Relaxed structures: LaOF

In LaOF, every La atom was replaced by Sc or Y. Each began in the structure of LaOF, and the atoms and the lattice relaxed within its symmetry.

LaOF (F-43m), relaxed in r2SCAN (VASP):
{"group": "F-43m", "cell": {"a": 5.737}, "sites": [["F", "4d", 0.25, 0.25, 0.75], ["La", "4a", 0, 0, 0], ["O", "4c", 0.25, 0.25, 0.25]]}

LaOF (F-43m), relaxed in OFR2 (VASP):
{"group": "F-43m", "cell": {"a": 5.691}, "sites": [["F", "4d", 0.25, 0.25, 0.75], ["La", "4a", 0, 0, 0], ["O", "4c", 0.25, 0.25, 0.25]]}

LaOF (F-43m), relaxed in B1WC (VASP):
{"group": "F-43m", "cell": {"a": 5.682}, "sites": [["F", "4d", 0.25, 0.25, 0.75], ["La", "4a", 0, 0, 0], ["O", "4c", 0.25, 0.25, 0.25]]}

LaOF (F-43m), relaxed in optB88-vdW (SIESTA):
{"group": "F-43m", "cell": {"a": 5.767}, "sites": [["F", "4d", 0.25, 0.25, 0.75], ["La", "4a", 0, 0, 0], ["O", "4c", 0.25, 0.25, 0.25]]}

ScOF (F-43m), relaxed in r2SCAN (VASP):
{"group": "F-43m", "cell": {"a": 5.058}, "sites": [["F", "4d", 0.25, 0.25, 0.75], ["O", "4c", 0.25, 0.25, 0.25], ["Sc", "4a", 0, 0, 0]]}

ScOF (F-43m), relaxed in PBEsol (Quantum ESPRESSO):
{"group": "F-43m", "cell": {"a": 5.024}, "sites": [["F", "4d", 0.25, 0.25, 0.75], ["O", "4c", 0.25, 0.25, 0.25], ["Sc", "4a", 0, 0, 0]]}

ScOF (F-43m), relaxed in OFR2 (VASP):
{"group": "F-43m", "cell": {"a": 5.032}, "sites": [["F", "4d", 0.25, 0.25, 0.75], ["O", "4c", 0.25, 0.25, 0.25], ["Sc", "4a", 0, 0, 0]]}

ScOF (F-43m), relaxed in B1WC (VASP):
{"group": "F-43m", "cell": {"a": 5.015}, "sites": [["F", "4d", 0.25, 0.25, 0.75], ["O", "4c", 0.25, 0.25, 0.25], ["Sc", "4a", 0, 0, 0]]}

YOF (F-43m), relaxed in r2SCAN (VASP):
{"group": "F-43m", "cell": {"a": 5.383}, "sites": [["F", "4d", 0.25, 0.25, 0.75], ["O", "4c", 0.25, 0.25, 0.25], ["Y", "4a", 0, 0, 0]]}

YOF (F-43m), relaxed in PBEsol (Quantum ESPRESSO):
{"group": "F-43m", "cell": {"a": 5.351}, "sites": [["F", "4d", 0.25, 0.25, 0.75], ["O", "4c", 0.25, 0.25, 0.25], ["Y", "4a", 0, 0, 0]]}

YOF (F-43m), relaxed in OFR2 (VASP):
{"group": "F-43m", "cell": {"a": 5.351}, "sites": [["F", "4d", 0.25, 0.25, 0.75], ["O", "4c", 0.25, 0.25, 0.25], ["Y", "4a", 0, 0, 0]]}

YOF (F-43m), relaxed in B1WC (VASP):
{"group": "F-43m", "cell": {"a": 5.333}, "sites": [["F", "4d", 0.25, 0.25, 0.75], ["O", "4c", 0.25, 0.25, 0.25], ["Y", "4a", 0, 0, 0]]}

YOF (F-43m), relaxed in optB88-vdW (SIESTA):
{"group": "F-43m", "cell": {"a": 5.413}, "sites": [["F", "4d", 0.25, 0.25, 0.75], ["O", "4c", 0.25, 0.25, 0.25], ["Y", "4a", 0, 0, 0]]}

YOF (F-43m), held on the lattice of LaOF, relaxed in r2SCAN (VASP):
{"group": "F-43m", "cell": {"a": 5.737}, "sites": [["F", "4d", 0.25, 0.25, 0.75], ["O", "4c", 0.25, 0.25, 0.25], ["Y", "4a", 0, 0, 0]]}

YOF (F-43m), held on the lattice of LaOF, relaxed in PBEsol (Quantum ESPRESSO):
{"group": "F-43m", "cell": {"a": 5.697}, "sites": [["F", "4d", 0.25, 0.25, 0.75], ["O", "4c", 0.25, 0.25, 0.25], ["Y", "4a", 0, 0, 0]]}

YOF (F-43m), held on the lattice of LaOF, relaxed in OFR2 (VASP):
{"group": "F-43m", "cell": {"a": 5.691}, "sites": [["F", "4d", 0.25, 0.25, 0.75], ["O", "4c", 0.25, 0.25, 0.25], ["Y", "4a", 0, 0, 0]]}

YOF (F-43m), held on the lattice of LaOF, relaxed in B1WC (VASP):
{"group": "F-43m", "cell": {"a": 5.682}, "sites": [["F", "4d", 0.25, 0.25, 0.75], ["O", "4c", 0.25, 0.25, 0.25], ["Y", "4a", 0, 0, 0]]}
